Relaxed structures: V3Mo5

Biaxial strain was applied to V3Mo5 in the (001) plane. Positive strain is tensile. The atoms and the rest of the lattice relaxed, so that the only stress is the imposed one.

V3Mo5 (P4/mmm), relaxed in SG4 (VASP):
{"group": "P4/mmm", "cell": {"a": 3.067, "c": 12.255}, "sites": [["Mo", "1b", 0, 0, 0.5], ["Mo", "2g", 0, 0, 0.2517], ["Mo", "2h", 0.5, 0.5, 0.1245], ["V", "1a", 0, 0, 0], ["V", "2h", 0.5, 0.5, 0.3771]]}

V3Mo5 (P4/mmm), -0.5% biaxial strain in the (001) plane, relaxed in r2SCAN (our DFT code):
{"group": "P4/mmm", "cell": {"a": 3.068, "c": 12.363}, "sites": [["Mo", "1b", 0, 0, 0.5], ["Mo", "2g", 0, 0, 0.2516], ["Mo", "2h", 0.5, 0.5, 0.1245], ["V", "1a", 0, 0, 0], ["V", "2h", 0.5, 0.5, 0.377]]}

V3Mo5 (P4/mmm), -0.5% biaxial strain in the (001) plane, relaxed in PBEsol (our DFT code):
{"group": "P4/mmm", "cell": {"a": 3.047, "c": 12.283}, "sites": [["Mo", "1b", 0, 0, 0.5], ["Mo", "2g", 0, 0, 0.2519], ["Mo", "2h", 0.5, 0.5, 0.1244], ["V", "1a", 0, 0, 0], ["V", "2h", 0.5, 0.5, 0.3771]]}

V3Mo5 (P4/mmm), -0.5% biaxial strain in the (001) plane, relaxed in SG4 (VASP):
{"group": "P4/mmm", "cell": {"a": 3.051, "c": 12.299}, "sites": [["Mo", "1b", 0, 0, 0.5], ["Mo", "2g", 0, 0, 0.2518], ["Mo", "2h", 0.5, 0.5, 0.1244], ["V", "1a", 0, 0, 0], ["V", "2h", 0.5, 0.5, 0.377]]}

V3Mo5 (P4/mmm), -0.5% biaxial strain in the (001) plane, relaxed in HSE06 (our DFT code):
{"group": "P4/mmm", "cell": {"a": 3.051, "c": 12.3}, "sites": [["Mo", "1b", 0, 0, 0.5], ["Mo", "2g", 0, 0, 0.2516], ["Mo", "2h", 0.5, 0.5, 0.1244], ["V", "1a", 0, 0, 0], ["V", "2h", 0.5, 0.5, 0.377]]}

V3Mo5 (P4/mmm), -1% biaxial strain in the (001) plane, relaxed in r2SCAN (our DFT code):
{"group": "P4/mmm", "cell": {"a": 3.053, "c": 12.407}, "sites": [["Mo", "1b", 0, 0, 0.5], ["Mo", "2g", 0, 0, 0.2517], ["Mo", "2h", 0.5, 0.5, 0.1244], ["V", "1a", 0, 0, 0], ["V", "2h", 0.5, 0.5, 0.377]]}

V3Mo5 (P4/mmm), -1% biaxial strain in the (001) plane, relaxed in PBEsol (our DFT code):
{"group": "P4/mmm", "cell": {"a": 3.032, "c": 12.326}, "sites": [["Mo", "1b", 0, 0, 0.5], ["Mo", "2g", 0, 0, 0.252], ["Mo", "2h", 0.5, 0.5, 0.1243], ["V", "1a", 0, 0, 0], ["V", "2h", 0.5, 0.5, 0.3771]]}

V3Mo5 (P4/mmm), -1% biaxial strain in the (001) plane, relaxed in SG4 (VASP):
{"group": "P4/mmm", "cell": {"a": 3.036, "c": 12.343}, "sites": [["Mo", "1b", 0, 0, 0.5], ["Mo", "2g", 0, 0, 0.2519], ["Mo", "2h", 0.5, 0.5, 0.1243], ["V", "1a", 0, 0, 0], ["V", "2h", 0.5, 0.5, 0.377]]}

V3Mo5 (P4/mmm), -1% biaxial strain in the (001) plane, relaxed in HSE06 (our DFT code):
{"group": "P4/mmm", "cell": {"a": 3.035, "c": 12.34}, "sites": [["Mo", "1b", 0, 0, 0.5], ["Mo", "2g", 0, 0, 0.2517], ["Mo", "2h", 0.5, 0.5, 0.1244], ["V", "1a", 0, 0, 0], ["V", "2h", 0.5, 0.5, 0.377]]}

V3Mo5 (P4/mmm), -1.5% biaxial strain in the (001) plane, relaxed in r2SCAN (our DFT code):
{"group": "P4/mmm", "cell": {"a": 3.037, "c": 12.451}, "sites": [["Mo", "1b", 0, 0, 0.5], ["Mo", "2g", 0, 0, 0.2518], ["Mo", "2h", 0.5, 0.5, 0.1243], ["V", "1a", 0, 0, 0], ["V", "2h", 0.5, 0.5, 0.3769]]}

V3Mo5 (P4/mmm), -1.5% biaxial strain in the (001) plane, relaxed in PBEsol (our DFT code):
{"group": "P4/mmm", "cell": {"a": 3.016, "c": 12.37}, "sites": [["Mo", "1b", 0, 0, 0.5], ["Mo", "2g", 0, 0, 0.2521], ["Mo", "2h", 0.5, 0.5, 0.1241], ["V", "1a", 0, 0, 0], ["V", "2h", 0.5, 0.5, 0.3771]]}

V3Mo5 (P4/mmm), -1.5% biaxial strain in the (001) plane, relaxed in SG4 (VASP):
{"group": "P4/mmm", "cell": {"a": 3.021, "c": 12.388}, "sites": [["Mo", "1b", 0, 0, 0.5], ["Mo", "2g", 0, 0, 0.252], ["Mo", "2h", 0.5, 0.5, 0.1242], ["V", "1a", 0, 0, 0], ["V", "2h", 0.5, 0.5, 0.377]]}

V3Mo5 (P4/mmm), -1.5% biaxial strain in the (001) plane, relaxed in HSE06 (our DFT code):
{"group": "P4/mmm", "cell": {"a": 3.02, "c": 12.381}, "sites": [["Mo", "1b", 0, 0, 0.5], ["Mo", "2g", 0, 0, 0.2517], ["Mo", "2h", 0.5, 0.5, 0.1243], ["V", "1a", 0, 0, 0], ["V", "2h", 0.5, 0.5, 0.377]]}

V3Mo5 (P4/mmm), -1.5% biaxial strain in the (001) plane, other dimensions held, relaxed in r2SCAN (our DFT code):
{"group": "P4/mmm", "cell": {"a": 3.037, "c": 12.319}, "sites": [["Mo", "1b", 0, 0, 0.5], ["Mo", "2g", 0, 0, 0.2519], ["Mo", "2h", 0.5, 0.5, 0.1243], ["V", "1a", 0, 0, 0], ["V", "2h", 0.5, 0.5, 0.377]]}

V3Mo5 (P4/mmm), -1.5% biaxial strain in the (001) plane, other dimensions held, relaxed in PBEsol (our DFT code):
{"group": "P4/mmm", "cell": {"a": 3.016, "c": 12.24}, "sites": [["Mo", "1b", 0, 0, 0.5], ["Mo", "2g", 0, 0, 0.2522], ["Mo", "2h", 0.5, 0.5, 0.1241], ["V", "1a", 0, 0, 0], ["V", "2h", 0.5, 0.5, 0.3771]]}

V3Mo5 (P4/mmm), -1.5% biaxial strain in the (001) plane, other dimensions held, relaxed in SG4 (VASP):
{"group": "P4/mmm", "cell": {"a": 3.021, "c": 12.256}, "sites": [["Mo", "1b", 0, 0, 0.5], ["Mo", "2g", 0, 0, 0.2521], ["Mo", "2h", 0.5, 0.5, 0.1242], ["V", "1a", 0, 0, 0], ["V", "2h", 0.5, 0.5, 0.377]]}

V3Mo5 (P4/mmm), -1.5% biaxial strain in the (001) plane, other dimensions held, relaxed in HSE06 (our DFT code):
{"group": "P4/mmm", "cell": {"a": 3.02, "c": 12.259}, "sites": [["Mo", "1b", 0, 0, 0.5], ["Mo", "2g", 0, 0, 0.2519], ["Mo", "2h", 0.5, 0.5, 0.1242], ["V", "1a", 0, 0, 0], ["V", "2h", 0.5, 0.5, 0.377]]}
